Relaxed structures: InAl3As2Sb2

Hydrostatic pressure was applied to InAl3As2Sb2. The atoms and the lattice relaxed at each pressure.

InAl3As2Sb2 (R3m), relaxed in revTPSS (VASP):
{"group": "R3m", "cell": {"a": 4.274, "c": 41.854}, "sites": [["Al", "3a", 0, 0, 0.2529], ["Al", "3a", 0, 0, 0.4999], ["Al", "3a", 0, 0, 0.7471], ["As", "3a", 0, 0, 0.6885], ["As", "3a", 0, 0, 0.9363], ["In", "3a", 0, 0, 0.9999], ["Sb", "3a", 0, 0, 0.1891], ["Sb", "3a", 0, 0, 0.4362]]}

InAl3As2Sb2 (R3m), at 1.5 GPa, relaxed in HSE06 (our DFT code):
{"group": "R3m", "cell": {"a": 4.232, "c": 41.512}, "sites": [["Al", "3a", 0, 0, 0.2529], ["Al", "3a", 0, 0, 0.5001], ["Al", "3a", 0, 0, 0.7471], ["As", "3a", 0, 0, 0.0636], ["As", "3a", 0, 0, 0.3115], ["In", "3a", 0, 0, 0.0002], ["Sb", "3a", 0, 0, 0.5637], ["Sb", "3a", 0, 0, 0.8109]]}

InAl3As2Sb2 (R3m), at 1.5 GPa, relaxed in PBEsol (our DFT code):
{"group": "R3m", "cell": {"a": 4.224, "c": 41.347}, "sites": [["Al", "3a", 0, 0, 0.2531], ["Al", "3a", 0, 0, 0.5], ["Al", "3a", 0, 0, 0.7471], ["As", "3a", 0, 0, 0.6883], ["As", "3a", 0, 0, 0.9363], ["In", "3a", 0, 0, 0.9998], ["Sb", "3a", 0, 0, 0.1892], ["Sb", "3a", 0, 0, 0.4363]]}

InAl3As2Sb2 (R3m), at 1.5 GPa, relaxed in r2SCAN (our DFT code):
{"group": "R3m", "cell": {"a": 4.236, "c": 41.499}, "sites": [["Al", "3a", 0, 0, 0.253], ["Al", "3a", 0, 0, 0.4999], ["Al", "3a", 0, 0, 0.7471], ["As", "3a", 0, 0, 0.6885], ["As", "3a", 0, 0, 0.9363], ["In", "3a", 0, 0, 0.9998], ["Sb", "3a", 0, 0, 0.1891], ["Sb", "3a", 0, 0, 0.4362]]}

InAl3As2Sb2 (R3m), at 1.5 GPa, relaxed in revTPSS (VASP):
{"group": "R3m", "cell": {"a": 4.238, "c": 41.519}, "sites": [["Al", "3a", 0, 0, 0.2531], ["Al", "3a", 0, 0, 0.5], ["Al", "3a", 0, 0, 0.7471], ["As", "3a", 0, 0, 0.6885], ["As", "3a", 0, 0, 0.9362], ["In", "3a", 0, 0, 0.9997], ["Sb", "3a", 0, 0, 0.1892], ["Sb", "3a", 0, 0, 0.4363]]}

InAl3As2Sb2 (R3m), at 3 GPa, relaxed in HSE06 (our DFT code):
{"group": "R3m", "cell": {"a": 4.201, "c": 41.224}, "sites": [["Al", "3a", 0, 0, 0.2529], ["Al", "3a", 0, 0, 0.5001], ["Al", "3a", 0, 0, 0.747], ["As", "3a", 0, 0, 0.0637], ["As", "3a", 0, 0, 0.3116], ["In", "3a", 0, 0, 0.0003], ["Sb", "3a", 0, 0, 0.5637], ["Sb", "3a", 0, 0, 0.8108]]}

InAl3As2Sb2 (R3m), at 3 GPa, relaxed in PBEsol (our DFT code):
{"group": "R3m", "cell": {"a": 4.192, "c": 41.047}, "sites": [["Al", "3a", 0, 0, 0.2529], ["Al", "3a", 0, 0, 0.5], ["Al", "3a", 0, 0, 0.7468], ["As", "3a", 0, 0, 0.0638], ["As", "3a", 0, 0, 0.3117], ["In", "3a", 0, 0, 0.0003], ["Sb", "3a", 0, 0, 0.5637], ["Sb", "3a", 0, 0, 0.8107]]}

InAl3As2Sb2 (R3m), at 3 GPa, relaxed in r2SCAN (our DFT code):
{"group": "R3m", "cell": {"a": 4.205, "c": 41.21}, "sites": [["Al", "3a", 0, 0, 0.2529], ["Al", "3a", 0, 0, 0.5], ["Al", "3a", 0, 0, 0.7469], ["As", "3a", 0, 0, 0.0638], ["As", "3a", 0, 0, 0.3116], ["In", "3a", 0, 0, 0.0003], ["Sb", "3a", 0, 0, 0.5637], ["Sb", "3a", 0, 0, 0.8108]]}

InAl3As2Sb2 (R3m), at 3 GPa, relaxed in revTPSS (VASP):
{"group": "R3m", "cell": {"a": 4.206, "c": 41.218}, "sites": [["Al", "3a", 0, 0, 0.2529], ["Al", "3a", 0, 0, 0.5], ["Al", "3a", 0, 0, 0.7468], ["As", "3a", 0, 0, 0.0639], ["As", "3a", 0, 0, 0.3116], ["In", "3a", 0, 0, 0.0004], ["Sb", "3a", 0, 0, 0.5637], ["Sb", "3a", 0, 0, 0.8107]]}

InAl3As2Sb2 (R3m), at 6 GPa, relaxed in HSE06 (our DFT code):
{"group": "R3m", "cell": {"a": 4.147, "c": 40.72}, "sites": [["Al", "3a", 0, 0, 0.2529], ["Al", "3a", 0, 0, 0.5], ["Al", "3a", 0, 0, 0.7469], ["As", "3a", 0, 0, 0.0639], ["As", "3a", 0, 0, 0.3116], ["In", "3a", 0, 0, 0.0004], ["Sb", "3a", 0, 0, 0.5636], ["Sb", "3a", 0, 0, 0.8106]]}

InAl3As2Sb2 (R3m), at 6 GPa, relaxed in PBEsol (our DFT code):
{"group": "R3m", "cell": {"a": 4.137, "c": 40.525}, "sites": [["Al", "3a", 0, 0, 0.2534], ["Al", "3a", 0, 0, 0.5], ["Al", "3a", 0, 0, 0.747], ["As", "3a", 0, 0, 0.6882], ["As", "3a", 0, 0, 0.936], ["In", "3a", 0, 0, 0.9995], ["Sb", "3a", 0, 0, 0.1895], ["Sb", "3a", 0, 0, 0.4364]]}

InAl3As2Sb2 (R3m), at 6 GPa, relaxed in r2SCAN (our DFT code):
{"group": "R3m", "cell": {"a": 4.151, "c": 40.703}, "sites": [["Al", "3a", 0, 0, 0.253], ["Al", "3a", 0, 0, 0.5], ["Al", "3a", 0, 0, 0.7468], ["As", "3a", 0, 0, 0.064], ["As", "3a", 0, 0, 0.3116], ["In", "3a", 0, 0, 0.0004], ["Sb", "3a", 0, 0, 0.5636], ["Sb", "3a", 0, 0, 0.8106]]}

InAl3As2Sb2 (R3m), at 6 GPa, relaxed in revTPSS (VASP):
{"group": "R3m", "cell": {"a": 4.15, "c": 40.695}, "sites": [["Al", "3a", 0, 0, 0.2534], ["Al", "3a", 0, 0, 0.5], ["Al", "3a", 0, 0, 0.747], ["As", "3a", 0, 0, 0.6883], ["As", "3a", 0, 0, 0.9359], ["In", "3a", 0, 0, 0.9994], ["Sb", "3a", 0, 0, 0.1896], ["Sb", "3a", 0, 0, 0.4364]]}

InAl3As2Sb2 (R3m), at 6 GPa, relaxed in LDA (CP2K):
{"group": "R3m", "cell": {"a": 4.109, "c": 40.218}, "sites": [["Al", "3a", 0, 0, 0.2532], ["Al", "3a", 0, 0, 0.5001], ["Al", "3a", 0, 0, 0.7473], ["As", "3a", 0, 0, 0.6884], ["As", "3a", 0, 0, 0.9358], ["In", "3a", 0, 0, 0.9995], ["Sb", "3a", 0, 0, 0.1893], ["Sb", "3a", 0, 0, 0.4364]]}
